Relaxed structures: Ba2SrCaTe4

In Ba2SrCaTe4, one Te atom in 16 (next to 3 Ba, 2 Ca and 1 Sr) was replaced by Br, Sb or Bi. All runs used one cell of 32 atoms, in which the atoms and the lattice relaxed.

Ba2SrCaTe4 (P2/m), relaxed in r2SCAN+rVV10:
{"group": "P2/m", "cell": {"a": 8.278, "b": 4.779, "c": 8.295, "beta": 109.42}, "sites": [["Ba", "1a", 0, 0, 0], ["Ba", "1e", 0.5, 0.5, 0], ["Ca", "1g", 0.5, 0, 0.5], ["Sr", "1f", 0, 0.5, 0.5], ["Te", "2m", 0.2498, 0, 0.7326], ["Te", "2n", 0.2625, 0.5, 0.2711]]}

Br substituting for Te (next to 3 Ba, 2 Ca and 1 Sr) in Ba2SrCaTe4 (P2/m), 1 in 16, relaxed in r2SCAN:
32
Lattice="5.5451 0 7.8592 -8.2954 9.5884 -0.0151 -8.2954 -9.5884 -0.0151" pbc="T T T"
Ba -8.282 0.014 0.004
Ba -8.282 4.78 0.004
Br -6.937 -7.191 2.038
Te -2.847 -4.802 2.099
Te -6.86 -2.424 2.118
Te -11.143 0.008 2.084
Te -2.786 0.012 2.089
Te -6.858 2.397 2.129
Te -2.786 4.782 2.089
Te -6.86 7.218 2.118
Sr -9.664 -2.397 3.899
Sr -1.369 -2.397 3.915
Ca -5.523 0.015 3.917
Sr -9.674 2.397 3.901
Sr -1.417 2.397 3.938
Ca -5.523 4.779 3.917
Ca -5.459 -4.667 3.995
Ca -5.459 9.461 3.995
Te -4.207 -7.191 5.675
Te -8.212 -4.812 5.688
Te -4.161 -2.361 5.734
Te -8.249 0.007 5.748
Te 0.083 0.018 5.703
Te -4.191 2.397 5.732
Te -8.249 4.787 5.748
Te -4.161 7.155 5.734
Ba -2.774 -4.765 7.806
Ba -6.904 -2.404 7.835
Ba 1.392 -2.39 7.85
Ba -6.9 2.397 7.826
Ba 1.393 2.397 7.847
Ba -2.774 9.559 7.806

Br substituting for Te (next to 3 Ba, 2 Ca and 1 Sr) in Ba2SrCaTe4 (P2/m), 1 in 16, relaxed in PBEsol:
32
Lattice="5.4598 0 7.7267 -8.1679 9.435 -0.0147 -8.1679 -9.435 -0.0147" pbc="T T T"
Ba -8.156 0.012 0.002
Ba -8.156 4.705 0.002
Br -6.815 -7.076 2.024
Te -10.968 0.008 2.045
Te -2.801 -4.725 2.059
Te -6.754 -2.385 2.081
Te -2.746 0.011 2.053
Te -6.751 2.359 2.093
Te -2.746 4.706 2.053
Te -6.754 7.102 2.081
Sr -9.518 -2.358 3.834
Sr -1.35 -2.36 3.849
Sr -9.523 2.359 3.834
Ca -5.385 -4.614 3.915
Ca -5.437 0.011 3.852
Sr -1.39 2.359 3.869
Ca -5.437 4.707 3.852
Ca -5.385 9.331 3.915
Te -4.14 -7.076 5.585
Te -8.089 -4.734 5.598
Te -4.099 -2.331 5.638
Te 0.079 0.016 5.612
Te -4.129 2.359 5.636
Te -4.099 7.048 5.638
Te -8.12 0.006 5.652
Te -8.12 4.712 5.652
Ba -2.729 -4.693 7.678
Ba -6.797 -2.366 7.702
Ba 1.371 -2.351 7.717
Ba -6.798 2.359 7.696
Ba 1.37 2.359 7.716
Ba -2.729 9.41 7.678

Br substituting for Te (next to 3 Ba, 2 Ca and 1 Sr) in Ba2SrCaTe4 (P2/m), 1 in 16, relaxed in r2SCAN+rVV10:
32
Lattice="5.5091 0 7.8099 -8.2433 9.5236 -0.0137 -8.2433 -9.5236 -0.0137" pbc="T T T"
Ba -8.231 0.012 0.002
Ba -8.231 4.75 0.002
Br -6.877 -7.143 2.054
Te -2.829 -4.77 2.085
Te -6.817 -2.409 2.106
Te -11.072 0.008 2.071
Te -2.769 0.012 2.078
Te -6.814 2.381 2.118
Te -2.769 4.75 2.078
Te -6.817 7.171 2.106
Sr -9.606 -2.379 3.877
Sr -1.363 -2.383 3.891
Ca -5.488 0.012 3.895
Sr -9.612 2.381 3.877
Sr -1.404 2.381 3.913
Ca -5.488 4.75 3.895
Ca -5.434 -4.654 3.96
Ca -5.434 9.416 3.96
Te -4.18 -7.143 5.642
Te -8.164 -4.779 5.654
Te -4.137 -2.353 5.697
Te -8.197 0.006 5.713
Te 0.079 0.018 5.668
Te -4.167 2.381 5.695
Te -8.197 4.755 5.713
Te -4.137 7.114 5.697
Ba -2.754 -4.739 7.763
Ba -6.86 -2.39 7.786
Ba 1.383 -2.372 7.799
Ba -6.862 2.381 7.782
Ba 1.382 2.381 7.8
Ba -2.754 9.501 7.763

Sb substituting for Te (next to 3 Ba, 2 Ca and 1 Sr) in Ba2SrCaTe4 (P2/m), 1 in 16, spin-polarized, relaxed in r2SCAN:
32
Lattice="5.5977 0 7.8225 -8.3788 9.6507 -0.012 -8.3788 -9.6507 -0.012" pbc="T T T"
Ba -8.401 -4.812 0.023
Ba -0.022 -0.013 0.035
Ba -12.561 2.413 0.023
Te -2.799 -4.808 2.07
Te -6.929 -2.38 2.105
Te -11.178 -0.017 2.058
Te -2.877 -0.014 2.086
Te -6.932 2.413 2.104
Te -2.877 4.839 2.086
Te -6.929 7.206 2.105
Sb -6.916 -7.238 2.187
Ca -5.522 -4.783 3.876
Sr -9.763 -2.412 3.892
Sr -1.384 -2.413 3.904
Ca -13.901 -0.042 3.863
Ca -5.601 0.003 3.902
Sr -9.768 2.413 3.898
Sr -1.481 2.413 3.881
Ca -5.601 4.822 3.902
Te -4.211 -7.238 5.697
Te -8.308 -4.85 5.663
Te -4.218 -2.399 5.696
Te -8.341 0.013 5.74
Te 0.07 0.025 5.675
Te -4.26 2.413 5.708
Te -8.341 4.813 5.74
Te -4.218 7.225 5.696
Ba -6.978 -2.414 7.788
Ba 1.401 -2.411 7.8
Ba -2.764 0.006 7.801
Ba 1.412 2.413 7.795
Ba -2.764 4.819 7.801

Sb substituting for Te (next to 3 Ba, 2 Ca and 1 Sr) in Ba2SrCaTe4 (P2/m), 1 in 16, spin-polarized, relaxed in PBEsol:
32
Lattice="5.465 0 7.699 -8.2078 9.5117 0.008 -8.2078 -9.5117 0.008" pbc="T T T"
Ba -8.207 -4.746 0.024
Ba 0 -0.01 0.016
Ba -12.317 2.378 0.026
Sb -6.778 -7.134 2.131
Te -2.768 -4.749 2.054
Te -6.796 -2.351 2.093
Te -10.976 -0.007 2.062
Te -2.801 -0.005 2.065
Te -6.794 2.378 2.09
Te -2.801 4.761 2.065
Te -6.796 7.107 2.093
Ca -5.464 -4.725 3.843
Sr -1.4 2.378 3.848
Ca -5.464 9.481 3.843
Sr -9.577 -2.378 3.861
Sr -1.369 -2.377 3.853
Ca -5.485 0.003 3.856
Sr -9.578 2.378 3.863
Ca -5.485 4.753 3.856
Te -4.154 -7.134 5.611
Te -8.165 -4.762 5.642
Te -4.152 -2.375 5.623
Te 0.043 0.006 5.634
Te -4.17 2.378 5.625
Te -4.152 7.13 5.623
Te -8.167 0.002 5.657
Te -8.167 4.754 5.657
Ba -6.85 -2.375 7.708
Ba 1.358 -2.38 7.7
Ba -2.738 0.004 7.706
Ba 1.368 2.378 7.695
Ba -2.738 4.752 7.706

Sb substituting for Te (next to 3 Ba, 2 Ca and 1 Sr) in Ba2SrCaTe4 (P2/m), 1 in 16, spin-polarized, relaxed in r2SCAN+rVV10:
32
Lattice="5.564 0 7.7739 -8.3273 9.5918 -0.0127 -8.3273 -9.5918 -0.0127" pbc="T T T"
Ba -8.349 -4.783 0.021
Ba -0.022 -0.013 0.034
Ba -12.49 2.398 0.024
Te -11.109 -0.018 2.043
Te -2.781 -4.778 2.056
Te -6.886 -2.367 2.093
Te -2.859 -0.015 2.074
Te -6.888 2.398 2.092
Te -2.859 4.811 2.074
Te -6.886 7.163 2.093
Sb -6.877 -7.194 2.175
Ca -13.815 -0.043 3.839
Ca -5.487 -4.753 3.852
Sr -9.702 -2.397 3.866
Sr -1.374 -2.398 3.879
Ca -5.567 0.003 3.879
Sr -9.708 2.398 3.87
Sr -1.472 2.398 3.857
Ca -5.567 4.793 3.879
Te -8.255 -4.822 5.624
Te 0.073 0.026 5.637
Te -4.185 -7.194 5.658
Te -4.19 -2.384 5.66
Te -8.29 0.013 5.701
Te -4.236 2.398 5.672
Te -8.29 4.783 5.701
Te -4.19 7.18 5.66
Ba -6.935 -2.4 7.738
Ba 1.405 2.398 7.748
Ba 1.393 -2.396 7.751
Ba -2.744 0.007 7.751
Ba -2.744 4.789 7.751

Bi substituting for Te (next to 3 Ba, 2 Ca and 1 Sr) in Ba2SrCaTe4 (P2/m), 1 in 16, spin-polarized, relaxed in r2SCAN:
32
Lattice="5.6033 0 7.8266 -8.3881 9.6619 -0.0113 -8.3881 -9.6619 -0.0113" pbc="T T T"
Ba -8.421 -4.804 0.011
Ba -0.033 -0.026 0.022
Ba -12.563 2.415 0.016
Te -2.798 -4.811 2.072
Te -6.938 -2.379 2.106
Te -11.186 -0.02 2.06
Te -2.884 -0.016 2.085
Te -6.939 2.415 2.107
Te -2.884 4.847 2.085
Te -6.938 7.21 2.106
Bi -6.925 -7.246 2.196
Ca -5.513 -4.757 3.89
Sr -9.77 -2.418 3.894
Sr -1.382 -2.413 3.905
Ca -13.901 -0.074 3.879
Ca -5.611 0.005 3.901
Sr -9.781 2.415 3.902
Sr -1.509 2.415 3.891
Ca -5.611 4.826 3.901
Te -4.217 -7.246 5.697
Te -8.317 -4.855 5.667
Te -4.221 -2.387 5.702
Te -8.353 0.012 5.743
Te 0.071 0.024 5.679
Te -4.268 2.415 5.713
Te -8.353 4.819 5.743
Te -4.221 7.218 5.702
Ba -6.989 -2.414 7.794
Ba 1.399 -2.417 7.805
Ba -2.763 0.01 7.809
Ba 1.415 2.415 7.797
Ba -2.763 4.821 7.809

Bi substituting for Te (next to 3 Ba, 2 Ca and 1 Sr) in Ba2SrCaTe4 (P2/m), 1 in 16, spin-polarized, relaxed in PBEsol:
32
Lattice="5.4702 0 7.7052 -8.2168 9.5223 0.0088 -8.2168 -9.5223 0.0088" pbc="T T T"
Ba -8.228 -4.734 0.009
Ba -8.207 0.008 0.012
Ba -12.314 2.381 0.014
Ba -8.207 4.753 0.012
Ba -8.228 9.495 0.009
Bi -6.782 -7.142 2.146
Te -2.769 -4.753 2.056
Te -6.804 -2.351 2.094
Te -10.986 -0.009 2.065
Te -2.807 -0.007 2.064
Te -6.8 2.381 2.094
Te -2.807 4.768 2.064
Te -6.804 7.112 2.094
Ca -5.452 -4.692 3.865
Sr -9.585 -2.384 3.863
Sr -1.368 -2.377 3.854
Ca -5.495 0.006 3.855
Sr -9.591 2.381 3.868
Sr -1.433 2.381 3.865
Ca -5.495 4.755 3.855
Ca -5.452 9.453 3.865
Te -4.161 -7.142 5.613
Te -8.173 -4.767 5.647
Te -4.154 -2.357 5.632
Te 0.044 0.006 5.638
Te -4.178 2.381 5.633
Te -4.154 7.119 5.632
Te -8.179 0.002 5.661
Te -8.179 4.759 5.661
Ba -6.862 -2.375 7.715
Ba 1.355 -2.386 7.707
Ba 1.371 2.381 7.698

Bi substituting for Te (next to 3 Ba, 2 Ca and 1 Sr) in Ba2SrCaTe4 (P2/m), 1 in 16, spin-polarized, relaxed in r2SCAN+rVV10:
32
Lattice="5.5691 0 7.7776 -8.336 9.6022 -0.0119 -8.336 -9.6022 -0.0119" pbc="T T T"
Ba -8.368 -4.775 0.01
Ba -0.032 -0.026 0.022
Ba -12.49 2.401 0.016
Te -11.116 -0.02 2.046
Te -2.78 -4.781 2.058
Te -6.894 -2.366 2.094
Te -2.867 -0.017 2.073
Te -6.894 2.401 2.094
Te -2.867 4.818 2.073
Te -6.894 7.167 2.094
Bi -6.884 -7.202 2.184
Ca -5.479 -4.728 3.867
Sr -9.709 -2.403 3.868
Sr -1.373 -2.398 3.88
Ca -13.815 -0.073 3.855
Ca -5.576 0.006 3.878
Sr -9.72 2.401 3.874
Sr -1.498 2.401 3.867
Ca -5.576 4.795 3.878
Te -8.262 -4.827 5.628
Te 0.074 0.026 5.64
Te -4.191 -7.202 5.658
Te -4.194 -2.371 5.665
Te -8.301 0.013 5.704
Te -4.243 2.401 5.677
Te -8.301 4.789 5.704
Te -4.194 7.173 5.665
Ba -6.946 -2.4 7.743
Ba 1.408 2.401 7.749
Ba 1.39 -2.402 7.755
Ba -2.744 0.011 7.759
Ba -2.744 4.79 7.759
